Trigonal Sn2Pb3S2Te3 from first principles

Sn2Pb3S2Te3 was built from Sn2Ge3S2Te3 (Cm; itself made from GeTe by substitution) by replacing Ge by Pb.

PBEsol: plane-wave DFT (our DFT code), gave the structure
HSE06: hybrid DFT (VASP), at the PBEsol geometry
MACE-MPA-0: machine-learned potential, relaxed for itself

Computing times, on virtual CPUs of a shared AMD EPYC server
Method | k-points | One run
PBEsol (our DFT code) | 9×9×2 | 93 s on 1 CPU
r2SCAN (our DFT code) | 9×9×2 | 87 s on 1 CPU
HISS (our DFT code) | 9×9×2 | 1.8 min on 8 CPUs
HSE06 (VASP) | 8×8×2 | not given
MACE-MPA-0 | n/a | under 1 s on 1 CPU
One run is the wall time to compute the 10-atom cell from scratch, at fixed geometry with those k-points, plus any analysis of its bands, orbitals and charges, which differs between methods. HSE06 (VASP) takes its exact exchange from every second k-point along each axis.

Spin-orbit coupling is left out of the properties listed below, though the crystal holds Pb and Te. The formation energy's elemental references include the S8 molecule.

The crystal is trigonal (R-3m). Its primitive cell in POSCAR format:
Sn2Pb3S2Te3
1.0
-3.7731 -2.1785 0.0224
-3.7731 2.1785 0.0224
2.4102 0 -17.7653
S Pb Sn Te
2 3 2 3
Direct
0.3144 0.3144 0.9012
0.115 0.115 0.303
0.0111 0.0111 0.9913
0.2147 0.2147 0.6021
0.4183 0.4183 0.2129
0.6202 0.6202 0.8185
0.8092 0.8092 0.3857
0.9185 0.9185 0.7136
0.5109 0.5109 0.4906
0.7147 0.7147 0.1021

Sn has 3 S at 2.91 and 3 Te at 3.13 Å.

Property | PBEsol | HSE06 | MACE-MPA-0
Band gap (eV) | 0.11 | 0.51 | n/a
Formation energy (eV/atom) | −0.394 | n/a | −0.407
Volume per atom (Å³) | 29.18 | n/a | 31.02
Bulk modulus (GPa) | 50 | n/a | 41
Shear modulus (GPa) | 29 | n/a | 20

The PBEsol gap is so narrow that the bands may be crossed or inverted.

The polar vibrations of monochalcogenides of Ge, Sn or Pb are sensitive to the pseudopotential, the basis and, with a narrow gap or none, the k-mesh. Under one functional, two programs can differ on them by tens of cm⁻¹, and even on whether the cell is stable, so a difference between methods needn't come from the functional. At 0 K, PBEsol finds no imaginary vibration at the zone centre, though r2SCAN in our DFT code finds it unstable, with imaginary vibration at the zone centre (down to 49i cm⁻¹).